Relaxed structures: TiNiSn

One point defect at a time was put into TiNiSn: Sn-on-Ti antisite; Ni vacancy. The perfect cell has 24 atoms. Its lattice was held, and the atoms relaxed.

TiNiSn (F-43m), relaxed in PBE (VASP):
{"group": "F-43m", "cell": {"a": 5.949}, "sites": [["Ni", "4d", 0.25, 0.25, 0.75], ["Sn", "4b", 0, 0, 0.5], ["Ti", "4a", 0, 0, 0]]}

A neutral Sn-on-Ti antisite in TiNiSn (F-43m), 24-atom cell, relaxed in PBE (VASP):
{"group": "F-43m", "cell": {"a": 11.897}, "sites": [["Ni", "16e", 0.1257, 0.1257, 0.6257], ["Ni", "16e", 0.1267, 0.1267, 0.1267], ["Sn", "4a", 0, 0, 0], ["Sn", "4c", 0.25, 0.25, 0.25], ["Sn", "4d", 0.25, 0.25, 0.75], ["Sn", "24f", 0, 0, 0.2548], ["Ti", "4b", 0, 0, 0.5], ["Ti", "24g", 0.0004, 0.25, 0.25]]}

A neutral Ni vacancy in TiNiSn (F-43m), 24-atom cell, relaxed in PBE (VASP):
{"group": "F-43m", "cell": {"a": 11.897}, "sites": [["Ni", "4c", 0.25, 0.25, 0.25], ["Ni", "24f", 0, 0, 0.2498], ["Sn", "16e", 0.1252, 0.1252, 0.3748], ["Sn", "16e", 0.1289, 0.1289, 0.8711], ["Ti", "16e", 0.1237, 0.1237, 0.1237], ["Ti", "16e", 0.1258, 0.1258, 0.6258]]}
